Tetragonal Nb2RuNiSn2 from first principles

Nb2RuNiSn2 was derived from Ta2RuNiSn2 (I-42d) by replacing Ta by Nb.

Our DFT code relaxed the cell in r2SCAN, with our DFT code's soft PAW datasets, plane waves to 500 eV, Gaussian smearing of 0.02 eV. That geometry also served for the hybrid HSE06 (VASP). A copy was also relaxed with PBEsol (our DFT code) and the machine-learned potential MACE-MPA-0.

Computing times, on virtual CPUs of a shared Intel Xeon server
Method | k-points | One run
r2SCAN (our DFT code) | 6×6×6 | 3.1 min on 2 CPUs
PBEsol (our DFT code) | 6×6×6 | 2.6 min on 2 CPUs
MS0 (VASP) | 6×6×6 | not given
r2SCAN+rVV10 (our DFT code) | 6×6×6 | 2.7 min on 2 CPUs
B1WC (VASP) | 3×3×3 | not given
HSE06 (VASP) | 3×3×3 | not given
MACE-MPA-0 | n/a | under 1 s on 1 CPU
One run is the wall time to compute the 12-atom cell from scratch, at fixed geometry with those k-points, plus any analysis of its bands, orbitals and charges, which differs between methods.

The properties listed below are for a state with no moment on Ni.

data_Nb2RuNiSn2
_symmetry_space_group_name_H-M 'I-42d'
_symmetry_Int_Tables_number 122
_cell_length_a 6.085
_cell_length_b 6.085
_cell_length_c 12.135
_cell_angle_alpha 90
_cell_angle_beta 90
_cell_angle_gamma 90
loop_
_atom_site_label
_atom_site_fract_x
_atom_site_fract_y
_atom_site_fract_z
Ni1 0 0 0
Ru1 0 0 0.5
Sn1 0.2373 0.25 0.125
Nb1 0.25 0.2467 0.375

Band gap (eV): r2SCAN gives 0.36, HSE06 gives 0.58, PBEsol gives 0.24
Formation energy (eV/atom): r2SCAN gives −0.349, PBEsol gives −0.307, MACE-MPA-0 gives −0.264
Volume per atom (Å³): r2SCAN gives 18.72, PBEsol gives 18.37, MACE-MPA-0 gives 19.08
Bulk modulus (GPa): PBEsol gives 166, MACE-MPA-0 gives 176
Harmonic-mean electron mass (m_e): r2SCAN gives 0.709
Harmonic-mean hole mass (m_e): r2SCAN gives 0.45
Shear modulus (GPa): PBEsol gives 72, MACE-MPA-0 gives 65
Debye temperature from elasticity (K): PBEsol gives 361, MACE-MPA-0 gives 346

In r2SCAN the gap is indirect; the conduction edge is mainly Nb d and Ni d. The hybrid B1WC in the program VASP disagrees on the band gap, giving 0.86 eV.

At 0 K, r2SCAN finds no imaginary vibration at the zone centre.